Relaxed structures: PbSb2O6

Biaxial strain was applied to PbSb2O6 in the (10-10) plane. Positive strain is tensile. The atoms and the rest of the lattice relaxed, so that the only stress is the imposed one.

PbSb2O6 (P-31m), relaxed in r2SCAN+rVV10+SOC (our DFT code):
{"group": "P-31m", "cell": {"a": 5.311, "c": 5.343}, "sites": [["O", "6k", 0, 0.3794, 0.2934], ["Pb", "1a", 0, 0, 0], ["Sb", "2d", "1/3", "2/3", 0.5]]}

PbSb2O6 (P-31m), relaxed in rev-vdW-DF2 (CP2K):
{"group": "P-31m", "cell": {"a": 5.464, "c": 5.41}, "sites": [["O", "6k", 0, 0.3798, 0.2891], ["Pb", "1a", 0, 0, 0], ["Sb", "2d", "1/3", "2/3", 0.5]]}

PbSb2O6 (P-31m), +0.8% biaxial strain in the (10-10) plane, relaxed in r2SCAN (our DFT code):
{"group": "C2/m", "cell": {"a": 5.36, "b": 9.157, "c": 5.452, "beta": 90.0}, "sites": [["O", "4i", 0.1207, 0.5, 0.2971], ["O", "8j", 0.1904, 0.1891, 0.2974], ["Pb", "2a", 0, 0, 0], ["Sb", "4h", 0, 0.3327, 0.5]]}

PbSb2O6 (P-31m), +0.8% biaxial strain in the (10-10) plane, relaxed in PBEsol (our DFT code):
{"group": "C2/m", "cell": {"a": 5.374, "b": 9.179, "c": 5.415, "beta": 90.0}, "sites": [["O", "4i", 0.1214, 0.5, 0.2938], ["O", "8j", 0.1901, 0.1888, 0.2941], ["Pb", "2a", 0, 0, 0], ["Sb", "4h", 0, 0.3327, 0.5]]}

PbSb2O6 (P-31m), +0.8% biaxial strain in the (10-10) plane, relaxed in r2SCAN+rVV10+SOC (our DFT code):
{"group": "C2/m", "cell": {"a": 5.354, "b": 9.143, "c": 5.386, "beta": 90.0}, "sites": [["O", "4i", 0.1206, 0.5, 0.2947], ["O", "8j", 0.1905, 0.1892, 0.295], ["Pb", "2a", 0, 0, 0], ["Sb", "4h", 0, 0.3327, 0.5]]}

PbSb2O6 (P-31m), +0.8% biaxial strain in the (10-10) plane, relaxed in rev-vdW-DF2 (CP2K):
{"group": "C2/m", "cell": {"a": 5.507, "b": 9.409, "c": 5.456, "beta": 90.0}, "sites": [["O", "4i", 0.1202, 0.5, 0.2904], ["O", "8j", 0.1906, 0.1895, 0.2905], ["Pb", "2a", 0, 0, 0], ["Sb", "4h", 0, 0.3327, 0.5]]}

PbSb2O6 (P-31m), +1.6% biaxial strain in the (10-10) plane, relaxed in r2SCAN (our DFT code):
{"group": "C2/m", "cell": {"a": 5.403, "b": 9.105, "c": 5.495, "beta": 90.0}, "sites": [["O", "4i", 0.1204, 0.5, 0.2983], ["O", "8j", 0.1911, 0.1886, 0.299], ["Pb", "2a", 0, 0, 0], ["Sb", "4h", 0, 0.332, 0.5]]}

PbSb2O6 (P-31m), +1.6% biaxial strain in the (10-10) plane, relaxed in PBEsol (our DFT code):
{"group": "C2/m", "cell": {"a": 5.417, "b": 9.126, "c": 5.458, "beta": 90.0}, "sites": [["O", "4i", 0.1211, 0.5, 0.295], ["O", "8j", 0.1908, 0.1883, 0.2956], ["Pb", "2a", 0, 0, 0], ["Sb", "4h", 0, 0.332, 0.5]]}

PbSb2O6 (P-31m), +1.6% biaxial strain in the (10-10) plane, relaxed in r2SCAN+rVV10+SOC (our DFT code):
{"group": "C2/m", "cell": {"a": 5.396, "b": 9.089, "c": 5.429, "beta": 90.0}, "sites": [["O", "4i", 0.1204, 0.5, 0.2959], ["O", "8j", 0.1912, 0.1886, 0.2966], ["Pb", "2a", 0, 0, 0], ["Sb", "4h", 0, 0.332, 0.5]]}

PbSb2O6 (P-31m), +1.6% biaxial strain in the (10-10) plane, relaxed in rev-vdW-DF2 (CP2K):
{"group": "C2/m", "cell": {"a": 5.551, "b": 9.355, "c": 5.499, "beta": 90.0}, "sites": [["O", "4i", 0.1201, 0.5, 0.2916], ["O", "8j", 0.1914, 0.1891, 0.2919], ["Pb", "2a", 0, 0, 0], ["Sb", "4h", 0, 0.332, 0.5]]}

PbSb2O6 (P-31m), +2.4% biaxial strain in the (10-10) plane, relaxed in r2SCAN (our DFT code):
{"group": "C2/m", "cell": {"a": 5.445, "b": 9.054, "c": 5.539, "beta": 90.0}, "sites": [["O", "4i", 0.1198, 0.5, 0.7005], ["O", "8j", 0.1917, 0.1881, 0.6994], ["Pb", "2a", 0, 0, 0], ["Sb", "4h", 0, 0.3313, 0.5]]}

PbSb2O6 (P-31m), +2.4% biaxial strain in the (10-10) plane, relaxed in PBEsol (our DFT code):
{"group": "C2/m", "cell": {"a": 5.459, "b": 9.074, "c": 5.501, "beta": 90.0}, "sites": [["O", "4i", 0.1207, 0.5, 0.2962], ["O", "8j", 0.1915, 0.1878, 0.2972], ["Pb", "2a", 0, 0, 0], ["Sb", "4h", 0, 0.3313, 0.5]]}

PbSb2O6 (P-31m), +2.4% biaxial strain in the (10-10) plane, relaxed in r2SCAN+rVV10+SOC (our DFT code):
{"group": "C2/m", "cell": {"a": 5.439, "b": 9.036, "c": 5.471, "beta": 90.0}, "sites": [["O", "4i", 0.1199, 0.5, 0.2971], ["O", "8j", 0.1919, 0.1881, 0.2982], ["Pb", "2a", 0, 0, 0], ["Sb", "4h", 0, 0.3313, 0.5]]}

PbSb2O6 (P-31m), +2.4% biaxial strain in the (10-10) plane, relaxed in rev-vdW-DF2 (CP2K):
{"group": "C2/m", "cell": {"a": 5.595, "b": 9.305, "c": 5.542, "beta": 90.0}, "sites": [["O", "4i", 0.1201, 0.5, 0.7067], ["O", "8j", 0.1919, 0.1886, 0.7063], ["Pb", "2a", 0, 0, 0], ["Sb", "4h", 0, 0.3313, 0.5]]}

PbSb2O6 (P-31m), +2.4% biaxial strain in the (10-10) plane, other dimensions held, relaxed in r2SCAN (our DFT code):
{"group": "C2/m", "cell": {"a": 5.445, "b": 9.211, "c": 5.539, "beta": 90.0}, "sites": [["O", "4i", 0.1192, 0.5, 0.6996], ["O", "8j", 0.1912, 0.1893, 0.699], ["Pb", "2a", 0, 0, 0], ["Sb", "4h", 0, 0.3322, 0.5]]}

PbSb2O6 (P-31m), +2.4% biaxial strain in the (10-10) plane, other dimensions held, relaxed in PBEsol (our DFT code):
{"group": "C2/m", "cell": {"a": 5.459, "b": 9.234, "c": 5.501, "beta": 90.0}, "sites": [["O", "4i", 0.12, 0.5, 0.2972], ["O", "8j", 0.1908, 0.1889, 0.2978], ["Pb", "2a", 0, 0, 0], ["Sb", "4h", 0, 0.3322, 0.5]]}

PbSb2O6 (P-31m), +2.4% biaxial strain in the (10-10) plane, other dimensions held, relaxed in r2SCAN+rVV10+SOC (our DFT code):
{"group": "C2/m", "cell": {"a": 5.439, "b": 9.199, "c": 5.471, "beta": 90.0}, "sites": [["O", "4i", 0.1193, 0.5, 0.2981], ["O", "8j", 0.1913, 0.1892, 0.2987], ["Pb", "2a", 0, 0, 0], ["Sb", "4h", 0, 0.3322, 0.5]]}

PbSb2O6 (P-31m), +2.4% biaxial strain in the (10-10) plane, other dimensions held, relaxed in rev-vdW-DF2 (CP2K):
{"group": "C2/m", "cell": {"a": 5.595, "b": 9.463, "c": 5.542, "beta": 90.0}, "sites": [["O", "4i", 0.1196, 0.5, 0.7059], ["O", "8j", 0.1912, 0.1894, 0.7057], ["Pb", "2a", 0, 0, 0], ["Sb", "4h", 0, 0.3322, 0.5]]}
